Relaxed structures: Ag3Cu3Sn2

Biaxial strain was applied to Ag3Cu3Sn2 in the (001) plane. Positive strain is tensile. Indices refer to the conventional cell of the ordered crystal (Pm). The atoms and the rest of the lattice relaxed, so that the only stress is the imposed one.

Ag3Cu3Sn2 (Pm), -0.75% biaxial strain in the (001) plane, relaxed in PBEsol:
{"group": "Pm", "cell": {"a": 4.803, "b": 4.406, "c": 6.075, "beta": 91.09}, "sites": [["Ag", "1a", 0.819, 0, 0.7346], ["Ag", "1b", 0.1896, 0.5, 0.7388], ["Ag", "1b", 0.6992, 0.5, 0.0083], ["Cu", "1a", 0.3196, 0, 0.4764], ["Cu", "1a", 0.8505, 0, 0.2678], ["Cu", "1b", 0.152, 0.5, 0.2733], ["Sn", "1a", 0.3103, 0, 0.0272], ["Sn", "1b", 0.6599, 0.5, 0.4736]]}

Ag3Cu3Sn2 (Pm), +0.75% biaxial strain in the (001) plane, relaxed in PBEsol:
{"group": "Pm", "cell": {"a": 4.876, "b": 4.472, "c": 5.925, "beta": 91.34}, "sites": [["Ag", "1a", 0.8239, 0, 0.7344], ["Ag", "1b", 0.1852, 0.5, 0.7413], ["Ag", "1b", 0.6967, 0.5, 0.0042], ["Cu", "1a", 0.3182, 0, 0.4835], ["Cu", "1a", 0.8536, 0, 0.2648], ["Cu", "1b", 0.1496, 0.5, 0.2699], ["Sn", "1a", 0.316, 0, 0.0268], ["Sn", "1b", 0.6568, 0.5, 0.475]]}

Ag3Cu3Sn2 (Pm), +1.5% biaxial strain in the (001) plane, relaxed in PBEsol:
{"group": "Pm", "cell": {"a": 4.912, "b": 4.506, "c": 5.839, "beta": 91.41}, "sites": [["Ag", "1a", 0.8262, 0, 0.7349], ["Ag", "1b", 0.1827, 0.5, 0.7427], ["Ag", "1b", 0.6947, 0.5, 0.0019], ["Cu", "1a", 0.3172, 0, 0.4883], ["Cu", "1a", 0.8553, 0, 0.2627], ["Cu", "1b", 0.149, 0.5, 0.2668], ["Sn", "1a", 0.3194, 0, 0.0266], ["Sn", "1b", 0.6556, 0.5, 0.4761]]}

Ag3Cu3Sn2 (Pm), +1.5% biaxial strain in the (001) plane, other dimensions held, relaxed in PBEsol:
{"group": "Pm", "cell": {"a": 4.912, "b": 4.506, "c": 6.0, "beta": 91.25}, "sites": [["Ag", "1a", 0.8247, 0, 0.7331], ["Ag", "1b", 0.1857, 0.5, 0.7412], ["Ag", "1b", 0.6986, 0.5, 0.0044], ["Cu", "1a", 0.3183, 0, 0.4808], ["Cu", "1a", 0.8547, 0, 0.2664], ["Cu", "1b", 0.1475, 0.5, 0.2727], ["Sn", "1a", 0.315, 0, 0.0271], ["Sn", "1b", 0.6555, 0.5, 0.4743]]}
